Tetragonal Ti2NbC2N from first principles

Ti2NbC2N was derived from Ti2VC2N (I4mm; itself made from TiC by substitution) by replacing V by Nb.

How was it computed?
We optimised the atoms and lattice with plane-wave PBEsol in VASP, keeping the symmetry. For comparison we relaxed it with the machine-learned potential PET-OMat-S.

Computing times, on virtual CPUs of a shared server
Method | k-points | One run
PBEsol (VASP) | 13×13×13 | 3.8 min on 1 CPU
SCAN (VASP) | 13×13×13 | 7.2 min on 2 CPUs
PET-OMat-S | n/a | under 1 s on 1 CPU
One run is the wall time to compute the 6-atom cell from scratch, at fixed geometry with those k-points, plus any analysis of its bands, orbitals and charges, which differs between methods.

The density of states is a broadened average over interpolated bands, and can be 20% or more from the value at the Fermi level itself. The formation energy's elemental references include diamond-cubic C.

Where are the atoms?
The crystal is tetragonal (I4mm). Its primitive cell in POSCAR format:
Ti2NbC2N
1.0
0 -3.0622 0
-3.0622 0 0
1.5311 -1.5311 -6.48
C N Ti Nb
2 1 2 1
Direct
0.8357 0.1643 0.3287
0.1661 0.8339 0.6678
0.4975 0.5025 0.0049
0.9967 0.0033 0.0067
0.3358 0.6642 0.3283
0.6682 0.3318 0.6637

What is known of its stability?
At 0 K, PET-OMat-S finds no imaginary vibration in a supercell of 24 atoms.

What does the calculation predict?
Formation energy (eV/atom): PBEsol gives −1.170, PET-OMat-S gives −1.055
Volume per atom (Å³): PBEsol gives 10.13, PET-OMat-S gives 10.49
Bulk modulus (GPa): PET-OMat-S gives 266
Density of states at E_F (states/eV per atom): PBEsol gives 0.35

It has no band gap in PBEsol, and the states at the Fermi level are mainly Ti d and Nb d.